Tetragonal Y2CuIn from first principles

This crystal was derived from Y2IrIn (P4/mmm) by replacing Ir by Cu.

Method
We optimised the atoms and lattice with plane-wave r2SCAN, keeping the symmetry. For comparison we relaxed it with PBEsol.

Computing times, on virtual CPUs of a shared AMD EPYC server
Method | k-points | One run
r2SCAN | 11×11×5 | 35 s on 1 CPU
PBEsol | 11×11×5 | 28 s on 1 CPU
HSE06 | 9×9×4 | 61 s on 2 CPUs
One run is the wall time to compute the 4-atom cell from scratch, at fixed geometry with those k-points, plus any analysis of its bands, orbitals and charges, which differs between methods.

The plasma energy is the unscreened one, from the bands' slopes on the Fermi surface, which was sampled on a fine grid of its own, and not on the k-mesh. It is not the plasmon's energy, which is shifted by transitions between bands. Among metals that have been measured, Drude fits to optical data mostly come within 10% of such values for simple and noble metals. They are up to about 40% lower for transition metals and their compounds, and lower still for strongly correlated ones. The mean over directions is a root mean square. The product ρλ of resistivity and mean free path follows from the Fermi surface alone, which was sampled on a fine grid of its own, and not on the k-mesh. It assumes one mean free path λ for all electrons, and gives neither ρ nor λ by itself. The smaller it is, the less resistivity a thin film's or wire's surfaces add. As a guide to real films it is rough: among metals that have been measured, fits to resistivity against thickness match it for some, and are larger for most, at times tenfold. The mean over directions is a harmonic one.

Structure
data_Y2CuIn
_symmetry_space_group_name_H-M 'P4/mmm'
_symmetry_Int_Tables_number 123
_cell_length_a 3.547
_cell_length_b 3.547
_cell_length_c 7.534
_cell_angle_alpha 90
_cell_angle_beta 90
_cell_angle_gamma 90
loop_
_atom_site_label
_atom_site_fract_x
_atom_site_fract_y
_atom_site_fract_z
Y1 0 0 0.224
In1 0.5 0.5 0.5
Cu1 0.5 0.5 0

Properties
Property | Method and value
Formation energy (eV/atom) | r2SCAN gives −0.438, PBEsol gives −0.387
Volume per atom (Å³) | r2SCAN gives 23.70, PBEsol gives 22.85
Drude plasma energy (mean over directions), in eV | r2SCAN gives 3.97, PBEsol gives 3.62
Resistivity times mean free path, ρλ (mean over directions), in 10⁻¹⁶ Ω m² | r2SCAN gives 15.5, PBEsol gives 15.4

It has no band gap in r2SCAN, and the states at the Fermi level are mainly Y d. It has none in HSE06 either.

Stability
At 0 K, PBEsol finds no imaginary vibration in a supercell of 128 atoms.